Relaxed structures: OsIrSe4

Hydrostatic pressure was applied to OsIrSe4. The atoms and the lattice relaxed at each pressure.

OsIrSe4 (P2/m), at 1 GPa, relaxed in rVV10:
{"group": "P2/m", "cell": {"a": 5.251, "b": 3.681, "c": 6.472, "beta": 90.02}, "sites": [["Ir", "1a", 0, 0, 0], ["Os", "1f", 0, 0.5, 0.5], ["Se", "2m", 0.2589, 0, 0.6687], ["Se", "2n", 0.2565, 0.5, 0.1705]]}

OsIrSe4 (P2/m), at 2 GPa, relaxed in rVV10:
{"group": "P2/m", "cell": {"a": 5.21, "b": 3.669, "c": 6.454, "beta": 90.01}, "sites": [["Ir", "1a", 0, 0, 0], ["Os", "1f", 0, 0.5, 0.5], ["Se", "2m", 0.261, 0, 0.3313], ["Se", "2n", 0.2585, 0.5, 0.8295]]}

OsIrSe4 (P2/m), at 3 GPa, relaxed in rVV10:
{"group": "P2/m", "cell": {"a": 5.17, "b": 3.658, "c": 6.438, "beta": 90.06}, "sites": [["Ir", "1a", 0, 0, 0], ["Os", "1f", 0, 0.5, 0.5], ["Se", "2m", 0.2632, 0, 0.3314], ["Se", "2n", 0.2607, 0.5, 0.8295]]}
